Ga4SiC4 (P63mc)

This crystal was derived from Al4SiC4 (P63mc) by replacing Al by Ga.

Method
The geometry is from r2SCAN (VASP, 520 eV cutoff) under symmetry constraints. Single-point runs followed with the hybrid HSE06 (VASP). Values from PBEsol (VASP) follow a separate relaxation.

Computing times, on virtual CPUs of a shared AMD EPYC server
Method | k-points | One run
r2SCAN (VASP) | 7×7×1 | 6 min on 2 CPUs
PBEsol (VASP) | 7×7×1 | 4.6 min on 1 CPU
LAK (VASP) | 7×7×1 | 44 min on 1 CPU
TASK (VASP) | 7×7×1 | 18 min on 1 CPU
HSE06 (VASP) | 4×4×1 | 7.1 min on 16 CPUs
One run is the wall time to compute the 18-atom cell from scratch, at fixed geometry with those k-points, plus any analysis of its bands, orbitals and charges, which differs between methods.

The formation energy's elemental references include diamond-cubic C.

Structure
The crystal is hexagonal (P63mc). Its primitive cell in POSCAR format:
Ga4SiC4
1.0
3.3036 0 0
-1.6518 2.861 0
0 0 22.6952
C Ga Si
8 8 2
Direct
0 0 0.1031
0 0 0.6031
0 0 0.3449
0 0 0.8449
0.3333 0.6667 0.2119
0.6667 0.3333 0.7119
0.3333 0.6667 0.9776
0.6667 0.3333 0.4776
0 0 0.9926
0 0 0.4926
0.3333 0.6667 0.0861
0.6667 0.3333 0.5861
0.3333 0.6667 0.2995
0.6667 0.3333 0.7995
0.3333 0.6667 0.8902
0.6667 0.3333 0.3902
0 0 0.1861
0 0 0.6861

Ga has 4 C at 1.94 to 2.51 Å; Si has 4 C at 1.88 to 2.00 Å.

Properties
Property | r2SCAN | HSE06 | PBEsol
Band gap (eV) | 1.02 | 1.69 | 0.72
Formation energy (eV/atom) | 0.300 | n/a | 0.375
Volume per atom (Å³) | 11.92 | n/a | 11.83
Bulk modulus (GPa) | 157 | n/a | 159
Harmonic-mean electron mass (m_e) | 0.290 | n/a | n/a
Harmonic-mean hole mass (m_e) | 0.48 | n/a | n/a

In r2SCAN the gap is indirect; the valence edge is mainly C p.

Stability
At 0 K, PBEsol finds no imaginary vibration at the zone centre. In r2SCAN it is unstable against its elements.